Relaxed structures: Ca3Au8Sn3

One point defect at a time was put into Ca3Au8Sn3: Ca vacancy (next to 12 Au and 4 Sn); Ca vacancy (next to 11 Au and 5 Sn); O interstitial. The perfect cell has 28 atoms. Its lattice was held, and the atoms relaxed.

Ca3Au8Sn3 (P-1), relaxed in r2SCAN:
{"group": "P-1", "cell": {"a": 4.649, "b": 8.714, "c": 8.773, "alpha": 104.66, "beta": 105.36, "gamma": 105.47}, "sites": [["Au", "2i", 0.1856, 0.6874, 0.6836], ["Au", "2i", 0.2764, 0.4065, 0.1461], ["Au", "2i", 0.2856, 0.1496, 0.4202], ["Au", "2i", 0.3704, 0.7124, 0.029], ["Ca", "1a", 0, 0, 0], ["Ca", "2i", 0.0284, 0.3281, 0.7288], ["Sn", "1h", 0.5, 0.5, 0.5], ["Sn", "2i", 0.3537, 0.0244, 0.685]]}

Ca3Au8Sn3 (P-1), relaxed in PBEsol:
{"group": "P-1", "cell": {"a": 4.61, "b": 8.651, "c": 8.686, "alpha": 104.61, "beta": 105.39, "gamma": 105.45}, "sites": [["Au", "2i", 0.1896, 0.6909, 0.6883], ["Au", "2i", 0.2768, 0.4062, 0.1471], ["Au", "2i", 0.2836, 0.1501, 0.4162], ["Au", "2i", 0.3676, 0.705, 0.0309], ["Ca", "1a", 0, 0, 0], ["Ca", "2i", 0.0271, 0.3282, 0.7259], ["Sn", "1h", 0.5, 0.5, 0.5], ["Sn", "2i", 0.3551, 0.0274, 0.6844]]}

A neutral Ca vacancy (next to 12 Au and 4 Sn) in Ca3Au8Sn3 (P-1), 28-atom cell, relaxed in r2SCAN:
{"group": "P-1", "cell": {"a": 8.714, "b": 8.773, "c": 9.297, "alpha": 105.36, "beta": 105.47, "gamma": 104.66}, "sites": [["Au", "2i", 0.1438, 0.4146, 0.6403], ["Au", "2i", 0.1551, 0.4295, 0.1473], ["Au", "2i", 0.2963, 0.9681, 0.8089], ["Au", "2i", 0.3003, 0.9666, 0.3229], ["Au", "2i", 0.3109, 0.3119, 0.4043], ["Au", "2i", 0.3148, 0.3169, 0.9091], ["Au", "2i", 0.393, 0.1379, 0.1322], ["Au", "2i", 0.4034, 0.1572, 0.6395], ["Ca", "1b", 0, 0, 0.5], ["Ca", "2i", 0.327, 0.7248, 0.5153], ["Ca", "2i", 0.3289, 0.7303, 0.012], ["Sn", "2i", 0.0239, 0.6924, 0.1733], ["Sn", "2i", 0.0249, 0.687, 0.6817], ["Sn", "2i", 0.4988, 0.5081, 0.7515]]}

A neutral Ca vacancy (next to 12 Au and 4 Sn) in Ca3Au8Sn3 (P-1), 28-atom cell, relaxed in PBEsol:
{"group": "P-1", "cell": {"a": 8.651, "b": 8.686, "c": 9.22, "alpha": 105.39, "beta": 105.45, "gamma": 104.61}, "sites": [["Au", "2i", 0.1432, 0.411, 0.6393], ["Au", "2i", 0.1559, 0.425, 0.1463], ["Au", "2i", 0.3041, 0.9671, 0.8113], ["Au", "2i", 0.3077, 0.9658, 0.324], ["Au", "2i", 0.3081, 0.3085, 0.4033], ["Au", "2i", 0.3115, 0.3132, 0.9069], ["Au", "2i", 0.3924, 0.1394, 0.1325], ["Au", "2i", 0.403, 0.157, 0.6394], ["Ca", "1b", 0, 0, 0.5], ["Ca", "2i", 0.3265, 0.7211, 0.5141], ["Ca", "2i", 0.3294, 0.7269, 0.0115], ["Sn", "2i", 0.0275, 0.6923, 0.1737], ["Sn", "2i", 0.028, 0.6877, 0.6832], ["Sn", "2i", 0.4976, 0.5076, 0.7511]]}

A neutral Ca vacancy (next to 11 Au and 5 Sn) in Ca3Au8Sn3 (P-1), 28-atom cell, relaxed in r2SCAN:
27
Lattice="8.3975 -2.3243 -0.0867 3.0282 2.3243 7.8994 0 -9.2972 0" pbc="T T T"
Ca 8.377 -6.972 -0.001
Ca 8.377 -2.33 0.017
Au 2.456 -6.982 0.139
Au 2.516 -2.284 0.249
Au 5.366 -6.999 1.035
Au 5.388 -2.281 1.132
Ca 3.575 -4.644 2.117
Au 6.93 -9.274 2.154
Sn 1.35 -7.09 2.536
Au 6.741 -4.673 2.51
Sn 1.229 -2.241 2.557
Au 8.503 -7.014 3.199
Au 8.34 -2.299 3.314
Sn 5.725 -7.076 3.775
Sn 5.62 -2.239 3.872
Au 3.094 -6.962 4.732
Au 2.973 -2.345 4.74
Au 4.778 -4.622 5.241
Sn 10.254 -2.305 5.341
Sn 10.246 -7.004 5.37
Au 4.695 -0.025 5.42
Ca 7.846 -4.62 5.66
Ca 7.824 -0.023 5.65
Au 5.94 -6.972 6.597
Au 6.004 -2.302 6.726
Au 8.703 -6.993 7.532
Au 8.891 -2.291 7.639

A neutral Ca vacancy (next to 11 Au and 5 Sn) in Ca3Au8Sn3 (P-1), 28-atom cell, relaxed in PBEsol:
27
Lattice="8.3381 -2.305 -0.0945 2.9987 2.305 7.8198 0 -9.2199 0" pbc="T T T"
Ca 8.337 -6.894 -0.009
Ca 0.044 -0.058 0.046
Au 2.503 -6.963 0.148
Au 2.844 -2.111 0.322
Au 5.32 -6.923 0.906
Au 5.525 -2.321 1.26
Au 6.9 -9.138 2.035
Ca 3.59 -4.597 2.143
Au 6.747 -4.695 2.383
Sn 1.378 -7.03 2.525
Sn 1.28 -2.19 2.482
Au 8.505 -6.931 3.149
Au 8.174 -2.279 3.14
Sn 5.709 -7.034 3.608
Sn 5.511 -2.185 3.976
Au 3.153 -6.91 4.677
Au 2.852 -2.366 4.745
Sn 10.092 -2.263 5.172
Au 4.673 -4.528 5.253
Sn 10.106 -7.012 5.426
Ca 7.756 -4.601 5.544
Ca 7.683 -0.022 5.481
Au 4.496 -0.099 5.664
Au 5.797 -6.891 6.38
Au 6.004 -2.25 6.781
Au 8.372 -7.036 7.493
Au 8.806 -2.228 7.493

A neutral O interstitial in Ca3Au8Sn3 (P-1), 28-atom cell, relaxed in r2SCAN:
29
Lattice="8.3975 -2.3243 -0.0867 3.0282 2.3243 7.8994 0 -9.2972 0" pbc="T T T"
Ca 8.367 -6.761 0.05
Ca 0.111 -0.19 0.019
Au 2.568 -6.95 0.207
Au 2.718 -2.384 0.248
Au 5.531 -2.311 1.024
Au 5.397 -6.966 1.124
Ca 3.606 -9.29 2.147
Ca 3.587 -4.66 2.227
Au 6.799 -9.261 2.347
Au 6.756 -4.673 2.35
Sn 1.198 -6.964 2.476
Sn 1.313 -2.333 2.573
Au 8.453 -2.349 3.104
Au 8.443 -6.947 3.251
Sn 5.763 -2.342 3.77
Sn 5.721 -6.926 3.904
Au 2.957 -7.032 4.637
Au 3.118 -2.28 4.703
Au 4.865 0.055 5.165
Sn 10.297 -6.95 5.339
Au 4.692 -4.748 5.411
Ca 7.826 -4.649 5.592
Sn 10.339 -2.347 5.611
Ca 7.901 0.005 5.586
Au 5.723 -2.322 6.548
Au 6.057 -7.007 6.747
Au 8.343 -2.341 7.538
O 11.273 -2.314 7.491
Au 8.901 -6.924 7.565

A neutral O interstitial in Ca3Au8Sn3 (P-1), 28-atom cell, relaxed in PBEsol:
29
Lattice="8.3381 -2.305 -0.0945 2.9987 2.305 7.8198 0 -9.2199 0" pbc="T T T"
Ca 8.307 -6.727 0.021
Ca 0.102 -0.178 0.021
Au 2.621 -6.887 0.208
Au 2.705 -2.364 0.22
Au 5.477 -2.285 1.009
Au 5.37 -6.915 1.122
Ca 3.583 -9.219 2.131
Ca 3.566 -4.615 2.213
Au 6.747 -9.196 2.313
Au 6.723 -4.622 2.277
Sn 1.203 -6.904 2.443
Sn 1.307 -2.314 2.535
Au 8.401 -2.324 3.099
Au 8.356 -6.893 3.18
Sn 5.725 -2.324 3.725
Sn 5.674 -6.867 3.863
Au 2.95 -6.969 4.595
Au 3.112 -2.266 4.661
Au 4.8 0.06 5.168
Sn 10.195 -6.892 5.261
Au 4.636 -4.706 5.381
Ca 7.758 -4.606 5.513
Sn 10.234 -2.331 5.527
Ca 7.829 0 5.521
Au 5.684 -2.31 6.474
Au 6.008 -6.939 6.661
O 11.176 -2.298 7.44
Au 8.795 -6.865 7.476
Au 8.274 -2.324 7.474
